Relaxed structures: InGaSe2

Hydrostatic pressure was applied to InGaSe2. The atoms and the lattice relaxed at each pressure.

InGaSe2 (P3m1), relaxed in PBEsol+D3(BJ) (VASP):
{"group": "P3m1", "cell": {"a": 3.827, "c": 15.798}, "sites": [["Ga", "1a", 0, 0, 0.5861], ["Ga", "1b", "1/3", "2/3", 0.0852], ["In", "1a", 0, 0, 0.4226], ["In", "1b", "1/3", "2/3", 0.9216], ["Se", "1b", "1/3", "2/3", 0.3359], ["Se", "1b", "1/3", "2/3", 0.6573], ["Se", "1c", "2/3", "1/3", 0.1564], ["Se", "1c", "2/3", "1/3", 0.8348]]}

InGaSe2 (P3m1), relaxed in vdW-DF3-opt1 (Quantum ESPRESSO):
{"group": "P3m1", "cell": {"a": 3.881, "c": 16.211}, "sites": [["Ga", "1a", 0, 0, 0.5847], ["Ga", "1b", "1/3", "2/3", 0.0838], ["In", "1a", 0, 0, 0.4236], ["In", "1b", "1/3", "2/3", 0.9227], ["Se", "1b", "1/3", "2/3", 0.3401], ["Se", "1b", "1/3", "2/3", 0.6533], ["Se", "1c", "2/3", "1/3", 0.1526], ["Se", "1c", "2/3", "1/3", 0.8391]]}

InGaSe2 (P3m1), relaxed in r2SCAN+D4 (our DFT code):
{"group": "P3m1", "cell": {"a": 3.884, "c": 16.619}, "sites": [["Ga", "1a", 0, 0, 0.5827], ["Ga", "1b", "1/3", "2/3", 0.0819], ["In", "1a", 0, 0, 0.4253], ["In", "1b", "1/3", "2/3", 0.9246], ["Se", "1b", "1/3", "2/3", 0.3446], ["Se", "1b", "1/3", "2/3", 0.649], ["Se", "1c", "2/3", "1/3", 0.1482], ["Se", "1c", "2/3", "1/3", 0.8438]]}

InGaSe2 (P3m1), at 0.5 GPa, relaxed in HSE06+D3 (VASP):
{"group": "P3m1", "cell": {"a": 3.873, "c": 16.499}, "sites": [["Ga", "1a", 0, 0, 0.583], ["Ga", "1b", "1/3", "2/3", 0.0826], ["In", "1a", 0, 0, 0.4244], ["In", "1b", "1/3", "2/3", 0.924], ["Se", "1b", "1/3", "2/3", 0.3438], ["Se", "1b", "1/3", "2/3", 0.6497], ["Se", "1c", "2/3", "1/3", 0.1493], ["Se", "1c", "2/3", "1/3", 0.8432]]}

InGaSe2 (P3m1), at 0.5 GPa, relaxed in rVV10 (our DFT code):
{"group": "P3m1", "cell": {"a": 3.966, "c": 16.217}, "sites": [["Ga", "1a", 0, 0, 0.5859], ["Ga", "1b", "1/3", "2/3", 0.0851], ["In", "1a", 0, 0, 0.4222], ["In", "1b", "1/3", "2/3", 0.9214], ["Se", "1b", "1/3", "2/3", 0.3384], ["Se", "1b", "1/3", "2/3", 0.6551], ["Se", "1c", "2/3", "1/3", 0.1545], ["Se", "1c", "2/3", "1/3", 0.8375]]}

InGaSe2 (P3m1), at 0.5 GPa, relaxed in r2SCAN+D3(BJ) (our DFT code):
{"group": "P3m1", "cell": {"a": 3.867, "c": 16.337}, "sites": [["Ga", "1a", 0, 0, 0.5839], ["Ga", "1b", "1/3", "2/3", 0.083], ["In", "1a", 0, 0, 0.4244], ["In", "1b", "1/3", "2/3", 0.9236], ["Se", "1b", "1/3", "2/3", 0.342], ["Se", "1b", "1/3", "2/3", 0.6514], ["Se", "1c", "2/3", "1/3", 0.1506], ["Se", "1c", "2/3", "1/3", 0.8412]]}

InGaSe2 (P3m1), at 0.5 GPa, relaxed in PBEsol+D3(BJ) (VASP):
{"group": "P3m1", "cell": {"a": 3.814, "c": 15.695}, "sites": [["Ga", "1a", 0, 0, 0.5866], ["Ga", "1b", "1/3", "2/3", 0.0855], ["In", "1a", 0, 0, 0.4224], ["In", "1b", "1/3", "2/3", 0.9213], ["Se", "1b", "1/3", "2/3", 0.3349], ["Se", "1b", "1/3", "2/3", 0.6583], ["Se", "1c", "2/3", "1/3", 0.1574], ["Se", "1c", "2/3", "1/3", 0.8337]]}

InGaSe2 (P3m1), at 0.5 GPa, relaxed in vdW-DF3-opt1 (Quantum ESPRESSO):
{"group": "P3m1", "cell": {"a": 3.868, "c": 16.059}, "sites": [["Ga", "1a", 0, 0, 0.5853], ["Ga", "1b", "1/3", "2/3", 0.0844], ["In", "1a", 0, 0, 0.4231], ["In", "1b", "1/3", "2/3", 0.9222], ["Se", "1b", "1/3", "2/3", 0.3386], ["Se", "1b", "1/3", "2/3", 0.6547], ["Se", "1c", "2/3", "1/3", 0.154], ["Se", "1c", "2/3", "1/3", 0.8376]]}

InGaSe2 (P3m1), at 0.5 GPa, relaxed in r2SCAN+D4 (our DFT code):
{"group": "P3m1", "cell": {"a": 3.871, "c": 16.405}, "sites": [["Ga", "1a", 0, 0, 0.5836], ["Ga", "1b", "1/3", "2/3", 0.0828], ["In", "1a", 0, 0, 0.4246], ["In", "1b", "1/3", "2/3", 0.9238], ["Se", "1b", "1/3", "2/3", 0.3426], ["Se", "1b", "1/3", "2/3", 0.6508], ["Se", "1c", "2/3", "1/3", 0.15], ["Se", "1c", "2/3", "1/3", 0.8418]]}

InGaSe2 (P3m1), at 1 GPa, relaxed in HSE06+D3 (VASP):
{"group": "P3m1", "cell": {"a": 3.861, "c": 16.311}, "sites": [["Ga", "1a", 0, 0, 0.5839], ["Ga", "1b", "1/3", "2/3", 0.0833], ["In", "1a", 0, 0, 0.4239], ["In", "1b", "1/3", "2/3", 0.9233], ["Se", "1b", "1/3", "2/3", 0.3421], ["Se", "1b", "1/3", "2/3", 0.6514], ["Se", "1c", "2/3", "1/3", 0.1508], ["Se", "1c", "2/3", "1/3", 0.8413]]}

InGaSe2 (P3m1), at 1 GPa, relaxed in rVV10 (our DFT code):
{"group": "P3m1", "cell": {"a": 3.951, "c": 16.099}, "sites": [["Ga", "1a", 0, 0, 0.5863], ["Ga", "1b", "1/3", "2/3", 0.0856], ["In", "1a", 0, 0, 0.4219], ["In", "1b", "1/3", "2/3", 0.9211], ["Se", "1b", "1/3", "2/3", 0.3372], ["Se", "1b", "1/3", "2/3", 0.6561], ["Se", "1c", "2/3", "1/3", 0.1555], ["Se", "1c", "2/3", "1/3", 0.8363]]}

InGaSe2 (P3m1), at 1 GPa, relaxed in r2SCAN+D3(BJ) (our DFT code):
{"group": "P3m1", "cell": {"a": 3.855, "c": 16.187}, "sites": [["Ga", "1a", 0, 0, 0.5845], ["Ga", "1b", "1/3", "2/3", 0.0837], ["In", "1a", 0, 0, 0.4239], ["In", "1b", "1/3", "2/3", 0.9231], ["Se", "1b", "1/3", "2/3", 0.3406], ["Se", "1b", "1/3", "2/3", 0.6526], ["Se", "1c", "2/3", "1/3", 0.1519], ["Se", "1c", "2/3", "1/3", 0.8397]]}

InGaSe2 (P3m1), at 1 GPa, relaxed in PBEsol+D3(BJ) (VASP):
{"group": "P3m1", "cell": {"a": 3.802, "c": 15.604}, "sites": [["Ga", "1a", 0, 0, 0.5869], ["Ga", "1b", "1/3", "2/3", 0.0859], ["In", "1a", 0, 0, 0.4221], ["In", "1b", "1/3", "2/3", 0.9211], ["Se", "1b", "1/3", "2/3", 0.3339], ["Se", "1b", "1/3", "2/3", 0.6591], ["Se", "1c", "2/3", "1/3", 0.1582], ["Se", "1c", "2/3", "1/3", 0.8327]]}

InGaSe2 (P3m1), at 1 GPa, relaxed in vdW-DF3-opt1 (Quantum ESPRESSO):
{"group": "P3m1", "cell": {"a": 3.856, "c": 15.925}, "sites": [["Ga", "1a", 0, 0, 0.5858], ["Ga", "1b", "1/3", "2/3", 0.085], ["In", "1a", 0, 0, 0.4228], ["In", "1b", "1/3", "2/3", 0.9218], ["Se", "1b", "1/3", "2/3", 0.3373], ["Se", "1b", "1/3", "2/3", 0.6558], ["Se", "1c", "2/3", "1/3", 0.1552], ["Se", "1c", "2/3", "1/3", 0.8362]]}

InGaSe2 (P3m1), at 1 GPa, relaxed in r2SCAN+D4 (our DFT code):
{"group": "P3m1", "cell": {"a": 3.86, "c": 16.245}, "sites": [["Ga", "1a", 0, 0, 0.5842], ["Ga", "1b", "1/3", "2/3", 0.0834], ["In", "1a", 0, 0, 0.4241], ["In", "1b", "1/3", "2/3", 0.9233], ["Se", "1b", "1/3", "2/3", 0.3411], ["Se", "1b", "1/3", "2/3", 0.6521], ["Se", "1c", "2/3", "1/3", 0.1514], ["Se", "1c", "2/3", "1/3", 0.8403]]}

InGaSe2 (P3m1), at 1.5 GPa, relaxed in HSE06+D3 (VASP):
{"group": "P3m1", "cell": {"a": 3.849, "c": 16.138}, "sites": [["Ga", "1a", 0, 0, 0.5846], ["Ga", "1b", "1/3", "2/3", 0.084], ["In", "1a", 0, 0, 0.4233], ["In", "1b", "1/3", "2/3", 0.9227], ["Se", "1b", "1/3", "2/3", 0.3404], ["Se", "1b", "1/3", "2/3", 0.6529], ["Se", "1c", "2/3", "1/3", 0.1524], ["Se", "1c", "2/3", "1/3", 0.8397]]}

InGaSe2 (P3m1), at 1.5 GPa, relaxed in rVV10 (our DFT code):
{"group": "P3m1", "cell": {"a": 3.936, "c": 16.001}, "sites": [["Ga", "1a", 0, 0, 0.5866], ["Ga", "1b", "1/3", "2/3", 0.0859], ["In", "1a", 0, 0, 0.4217], ["In", "1b", "1/3", "2/3", 0.9209], ["Se", "1b", "1/3", "2/3", 0.3362], ["Se", "1b", "1/3", "2/3", 0.657], ["Se", "1c", "2/3", "1/3", 0.1564], ["Se", "1c", "2/3", "1/3", 0.8353]]}

InGaSe2 (P3m1), at 1.5 GPa, relaxed in r2SCAN+D3(BJ) (our DFT code):
{"group": "P3m1", "cell": {"a": 3.844, "c": 16.064}, "sites": [["Ga", "1a", 0, 0, 0.585], ["Ga", "1b", "1/3", "2/3", 0.0841], ["In", "1a", 0, 0, 0.4236], ["In", "1b", "1/3", "2/3", 0.9228], ["Se", "1b", "1/3", "2/3", 0.3394], ["Se", "1b", "1/3", "2/3", 0.6537], ["Se", "1c", "2/3", "1/3", 0.1529], ["Se", "1c", "2/3", "1/3", 0.8385]]}

InGaSe2 (P3m1), at 1.5 GPa, relaxed in PBEsol+D3(BJ) (VASP):
{"group": "P3m1", "cell": {"a": 3.791, "c": 15.527}, "sites": [["Ga", "1a", 0, 0, 0.5871], ["Ga", "1b", "1/3", "2/3", 0.0862], ["In", "1a", 0, 0, 0.422], ["In", "1b", "1/3", "2/3", 0.921], ["Se", "1b", "1/3", "2/3", 0.3331], ["Se", "1b", "1/3", "2/3", 0.6598], ["Se", "1c", "2/3", "1/3", 0.159], ["Se", "1c", "2/3", "1/3", 0.8319]]}

InGaSe2 (P3m1), at 1.5 GPa, relaxed in vdW-DF3-opt1 (Quantum ESPRESSO):
{"group": "P3m1", "cell": {"a": 3.844, "c": 15.815}, "sites": [["Ga", "1a", 0, 0, 0.5863], ["Ga", "1b", "1/3", "2/3", 0.0854], ["In", "1a", 0, 0, 0.4225], ["In", "1b", "1/3", "2/3", 0.9215], ["Se", "1b", "1/3", "2/3", 0.3363], ["Se", "1b", "1/3", "2/3", 0.6568], ["Se", "1c", "2/3", "1/3", 0.1562], ["Se", "1c", "2/3", "1/3", 0.8351]]}

InGaSe2 (P3m1), at 1.5 GPa, relaxed in r2SCAN+D4 (our DFT code):
{"group": "P3m1", "cell": {"a": 3.848, "c": 16.111}, "sites": [["Ga", "1a", 0, 0, 0.5848], ["Ga", "1b", "1/3", "2/3", 0.084], ["In", "1a", 0, 0, 0.4237], ["In", "1b", "1/3", "2/3", 0.9229], ["Se", "1b", "1/3", "2/3", 0.3398], ["Se", "1b", "1/3", "2/3", 0.6533], ["Se", "1c", "2/3", "1/3", 0.1525], ["Se", "1c", "2/3", "1/3", 0.839]]}

InGaSe2 (P3m1), at 2 GPa, relaxed in HSE06+D3 (VASP):
{"group": "P3m1", "cell": {"a": 3.838, "c": 16.021}, "sites": [["Ga", "1a", 0, 0, 0.5851], ["Ga", "1b", "1/3", "2/3", 0.0845], ["In", "1a", 0, 0, 0.4229], ["In", "1b", "1/3", "2/3", 0.9223], ["Se", "1b", "1/3", "2/3", 0.3392], ["Se", "1b", "1/3", "2/3", 0.6539], ["Se", "1c", "2/3", "1/3", 0.1534], ["Se", "1c", "2/3", "1/3", 0.8385]]}

InGaSe2 (P3m1), at 2 GPa, relaxed in rVV10 (our DFT code):
{"group": "P3m1", "cell": {"a": 3.921, "c": 15.921}, "sites": [["Ga", "1a", 0, 0, 0.5868], ["Ga", "1b", "1/3", "2/3", 0.0861], ["In", "1a", 0, 0, 0.4215], ["In", "1b", "1/3", "2/3", 0.9208], ["Se", "1b", "1/3", "2/3", 0.3354], ["Se", "1b", "1/3", "2/3", 0.6577], ["Se", "1c", "2/3", "1/3", 0.1572], ["Se", "1c", "2/3", "1/3", 0.8344]]}

InGaSe2 (P3m1), at 2 GPa, relaxed in r2SCAN+D3(BJ) (our DFT code):
{"group": "P3m1", "cell": {"a": 3.833, "c": 15.959}, "sites": [["Ga", "1a", 0, 0, 0.5854], ["Ga", "1b", "1/3", "2/3", 0.0845], ["In", "1a", 0, 0, 0.4233], ["In", "1b", "1/3", "2/3", 0.9225], ["Se", "1b", "1/3", "2/3", 0.3384], ["Se", "1b", "1/3", "2/3", 0.6546], ["Se", "1c", "2/3", "1/3", 0.1538], ["Se", "1c", "2/3", "1/3", 0.8375]]}

InGaSe2 (P3m1), at 2 GPa, relaxed in PBEsol+D3(BJ) (VASP):
{"group": "P3m1", "cell": {"a": 3.78, "c": 15.458}, "sites": [["Ga", "1a", 0, 0, 0.5874], ["Ga", "1b", "1/3", "2/3", 0.0864], ["In", "1a", 0, 0, 0.4219], ["In", "1b", "1/3", "2/3", 0.9208], ["Se", "1b", "1/3", "2/3", 0.3324], ["Se", "1b", "1/3", "2/3", 0.6604], ["Se", "1c", "2/3", "1/3", 0.1596], ["Se", "1c", "2/3", "1/3", 0.8311]]}

InGaSe2 (P3m1), at 2 GPa, relaxed in vdW-DF3-opt1 (Quantum ESPRESSO):
{"group": "P3m1", "cell": {"a": 3.832, "c": 15.725}, "sites": [["Ga", "1a", 0, 0, 0.5866], ["Ga", "1b", "1/3", "2/3", 0.0858], ["In", "1a", 0, 0, 0.4222], ["In", "1b", "1/3", "2/3", 0.9214], ["Se", "1b", "1/3", "2/3", 0.3353], ["Se", "1b", "1/3", "2/3", 0.6576], ["Se", "1c", "2/3", "1/3", 0.157], ["Se", "1c", "2/3", "1/3", 0.8342]]}

InGaSe2 (P3m1), at 2 GPa, relaxed in r2SCAN+D4 (our DFT code):
{"group": "P3m1", "cell": {"a": 3.837, "c": 16.001}, "sites": [["Ga", "1a", 0, 0, 0.5852], ["Ga", "1b", "1/3", "2/3", 0.0844], ["In", "1a", 0, 0, 0.4234], ["In", "1b", "1/3", "2/3", 0.9226], ["Se", "1b", "1/3", "2/3", 0.3388], ["Se", "1b", "1/3", "2/3", 0.6542], ["Se", "1c", "2/3", "1/3", 0.1535], ["Se", "1c", "2/3", "1/3", 0.8379]]}

InGaSe2 (P3m1), at 2 GPa, relaxed in LDA (CP2K):
{"group": "P3m1", "cell": {"a": 3.804, "c": 15.609}, "sites": [["Ga", "1a", 0, 0, 0.5863], ["Ga", "1b", "1/3", "2/3", 0.0854], ["In", "1a", 0, 0, 0.4224], ["In", "1b", "1/3", "2/3", 0.9215], ["Se", "1b", "1/3", "2/3", 0.3352], ["Se", "1b", "1/3", "2/3", 0.658], ["Se", "1c", "2/3", "1/3", 0.1572], ["Se", "1c", "2/3", "1/3", 0.8341]]}
